Relaxed structures: Sr2Au3Bi

One point defect at a time was put into Sr2Au3Bi: Sr vacancy (13-fold site); Au interstitial. The perfect cell has 36 atoms. Its lattice was held, and the atoms relaxed.

Sr2Au3Bi (Fmmm), relaxed in r2SCAN+D3(BJ)-ATM:
{"group": "Fmmm", "cell": {"a": 8.134, "b": 9.671, "c": 16.662}, "sites": [["Au", "8i", 0, 0, 0.1648], ["Au", "16m", 0, 0.244, 0.082], ["Bi", "8i", 0, 0, 0.3364], ["Sr", "8f", 0.25, 0.25, 0.25], ["Sr", "8g", 0.2354, 0, 0]]}

A neutral Sr vacancy (13-fold site) in Sr2Au3Bi (Fmmm), 36-atom cell, relaxed in r2SCAN:
{"group": "Fmm2", "cell": {"a": 9.703, "b": 16.709, "c": 24.689}, "sites": [["Au", "8c", 0, 0.1651, 0.3327], ["Au", "8c", 0, 0.1656, 0.0016], ["Au", "8c", 0, 0.173, 0.6679], ["Au", "16e", 0.2373, 0.0824, 0.6698], ["Au", "16e", 0.2416, 0.0818, 0.9993], ["Au", "16e", 0.2435, 0.0821, 0.3326], ["Bi", "8c", 0, 0.1555, 0.1588], ["Bi", "8c", 0, 0.1626, 0.5002], ["Bi", "8c", 0, 0.1638, 0.8334], ["Sr", "4a", 0, 0, 0.2521], ["Sr", "4a", 0, 0, 0.4121], ["Sr", "4a", 0, 0, 0.5899], ["Sr", "4a", 0, 0, 0.7471], ["Sr", "4a", 0, 0, 0.9264], ["Sr", "8b", 0.25, 0.25, 0.0832], ["Sr", "8b", 0.25, 0.25, 0.248], ["Sr", "8b", 0.25, 0.25, 0.4177]]}

A neutral Sr vacancy (13-fold site) in Sr2Au3Bi (Fmmm), 36-atom cell, relaxed in PBEsol:
{"group": "Fmm2", "cell": {"a": 9.615, "b": 16.574, "c": 24.183}, "sites": [["Au", "8c", 0, 0.1644, 0.0055], ["Au", "8c", 0, 0.1653, 0.3332], ["Au", "8c", 0, 0.1739, 0.6672], ["Au", "16e", 0.2374, 0.0825, 0.6694], ["Au", "16e", 0.2432, 0.0817, 0.0012], ["Au", "16e", 0.2439, 0.0821, 0.3323], ["Bi", "8c", 0, 0.1538, 0.1553], ["Bi", "8c", 0, 0.1638, 0.4992], ["Bi", "8c", 0, 0.1639, 0.8329], ["Sr", "4a", 0, 0, 0.2516], ["Sr", "4a", 0, 0, 0.412], ["Sr", "4a", 0, 0, 0.5893], ["Sr", "4a", 0, 0, 0.7473], ["Sr", "4a", 0, 0, 0.9275], ["Sr", "8b", 0.25, 0.25, 0.0831], ["Sr", "8b", 0.25, 0.25, 0.2474], ["Sr", "8b", 0.25, 0.25, 0.4174]]}

A neutral Au interstitial in Sr2Au3Bi (Fmmm), 36-atom cell, relaxed in r2SCAN:
{"group": "C2/m", "cell": {"a": 9.703, "b": 16.709, "c": 13.264, "beta": 111.46}, "sites": [["Au", "2b", 0, 0.5, 0], ["Au", "4h", 0, 0.1634, 0.5], ["Au", "8j", 0.0798, 0.4146, 0.1887], ["Au", "8j", 0.0886, 0.0826, 0.1793], ["Au", "8j", 0.1701, 0.3335, 0.8235], ["Au", "8j", 0.2458, 0.0821, 0.5011], ["Bi", "4h", 0, 0.3345, 0.5], ["Bi", "8j", 0.17, 0.1631, 0.8335], ["Sr", "4g", 0, 0.2587, 0], ["Sr", "4i", 0.0805, 0, 0.6556], ["Sr", "4i", 0.0909, 0.5, 0.6685], ["Sr", "4i", 0.2117, 0, 0.0155], ["Sr", "8j", 0.1651, 0.2509, 0.3356]]}

A neutral Au interstitial in Sr2Au3Bi (Fmmm), 36-atom cell, relaxed in PBEsol:
{"group": "C2/m", "cell": {"a": 9.615, "b": 16.574, "c": 13.012, "beta": 111.68}, "sites": [["Au", "2b", 0, 0.5, 0], ["Au", "4h", 0, 0.1631, 0.5], ["Au", "8j", 0.0851, 0.416, 0.196], ["Au", "8j", 0.0865, 0.0831, 0.1762], ["Au", "8j", 0.168, 0.3338, 0.8224], ["Au", "8j", 0.2444, 0.4178, 0.481], ["Bi", "4h", 0, 0.3344, 0.5], ["Bi", "8j", 0.1716, 0.1633, 0.8334], ["Sr", "4g", 0, 0.26, 0], ["Sr", "4i", 0.0661, 0, 0.6549], ["Sr", "4i", 0.0994, 0.5, 0.6673], ["Sr", "4i", 0.2129, 0, 0.0151], ["Sr", "8j", 0.1649, 0.2474, 0.336]]}

A neutral Au interstitial in Sr2Au3Bi (Fmmm), 36-atom cell, relaxed in r2SCAN+D3(BJ)-ATM:
{"group": "C2/m", "cell": {"a": 9.671, "b": 16.662, "c": 13.124, "beta": 111.62}, "sites": [["Au", "2b", 0, 0.5, 0], ["Au", "4h", 0, 0.1634, 0.5], ["Au", "8j", 0.0815, 0.4147, 0.1909], ["Au", "8j", 0.0883, 0.0827, 0.1792], ["Au", "8j", 0.1697, 0.3336, 0.8234], ["Au", "8j", 0.2476, 0.0821, 0.5041], ["Bi", "4h", 0, 0.3343, 0.5], ["Bi", "8j", 0.1706, 0.1632, 0.8339], ["Sr", "4g", 0, 0.2585, 0], ["Sr", "4i", 0.0782, 0, 0.6559], ["Sr", "4i", 0.0923, 0.5, 0.6678], ["Sr", "4i", 0.2118, 0, 0.0151], ["Sr", "8j", 0.1651, 0.25, 0.3357]]}
